Relaxed structures: W3Ti5Si6Ge2

In W3Ti5Si6Ge2, every Ti atom was replaced by Zr or Hf. Each began in the structure of W3Ti5Si6Ge2, and the atoms and the lattice relaxed within its symmetry.

W3Ti5Si6Ge2 (Pmm2), relaxed in PBEsol (GPAW):
{"group": "Pmm2", "cell": {"a": 3.043, "b": 8.012, "c": 9.687}, "sites": [["Ge", "2h", 0.5, 0.2517, 0.0612], ["Si", "2g", 0, 0.2528, 0.8053], ["Si", "2g", 0, 0.2541, 0.3176], ["Si", "2h", 0.5, 0.2432, 0.5661], ["Ti", "1a", 0, 0, 0.985], ["Ti", "1b", 0, 0.5, 0.4934], ["Ti", "1c", 0.5, 0, 0.2429], ["Ti", "1c", 0.5, 0, 0.7381], ["Ti", "1d", 0.5, 0.5, 0.7343], ["W", "1a", 0, 0, 0.486], ["W", "1b", 0, 0.5, 0.9848], ["W", "1d", 0.5, 0.5, 0.2409]]}

W3Hf5Si6Ge2 (Pmm2), held on the lattice of W3Ti5Si6Ge2, relaxed in PBEsol (GPAW):
{"group": "Pmm2", "cell": {"a": 3.043, "b": 8.012, "c": 9.688}, "sites": [["Ge", "2h", 0.5, 0.2611, 0.0616], ["Hf", "1a", 0, 0, 0.9927], ["Hf", "1b", 0, 0.5, 0.4905], ["Hf", "1c", 0.5, 0, 0.2463], ["Hf", "1c", 0.5, 0, 0.7375], ["Hf", "1d", 0.5, 0.5, 0.7391], ["Si", "2g", 0, 0.2538, 0.8118], ["Si", "2g", 0, 0.2575, 0.3114], ["Si", "2h", 0.5, 0.2376, 0.5576], ["W", "1a", 0, 0, 0.485], ["W", "1b", 0, 0.5, 0.9904], ["W", "1d", 0.5, 0.5, 0.24]]}
